Relaxed structures: Ca2CdPBi

In Ca2CdPBi, every Ca atom was replaced by Sr, Ba or Eu. Each began in the structure of Ca2CdPBi, and the atoms and the lattice relaxed within its symmetry.

Ca2CdPBi (Cmc21), relaxed in PBEsol (VASP):
{"group": "Cmc2_1", "cell": {"a": 4.378, "b": 17.34, "c": 6.896}, "sites": [["Bi", "4a", 0, 0.1838, 0.1956], ["Ca", "4a", 0, 0.0215, 0.9966], ["Ca", "4a", 0, 0.1811, 0.6953], ["Cd", "4a", 0, 0.4051, 0.8378], ["P", "4a", 0, 0.4425, 0.2119]]}

Ba2CdPBi (Cmc21), relaxed in r2SCAN (VASP) (doubtful: this method may have relaxed the cell to another structure than the given one):
{"group": "Cmc2_1", "cell": {"a": 4.69, "b": 19.798, "c": 7.698}, "sites": [["Ba", "4a", 0, 0.0177, 0.9701], ["Ba", "4a", 0, 0.1884, 0.7049], ["Bi", "4a", 0, 0.1721, 0.2068], ["Cd", "4a", 0, 0.3819, 0.8734], ["P", "4a", 0, 0.4327, 0.1819]]}

Sr2CdPBi (Cmc21), held on the lattice of Ca2CdPBi, relaxed in PBEsol (VASP):
{"group": "Cmc2_1", "cell": {"a": 4.378, "b": 17.34, "c": 6.896}, "sites": [["Bi", "4a", 0, 0.1827, 0.2051], ["Cd", "4a", 0, 0.4048, 0.8363], ["P", "4a", 0, 0.4419, 0.2078], ["Sr", "4a", 0, 0.0222, 0.9925], ["Sr", "4a", 0, 0.1841, 0.6954]]}
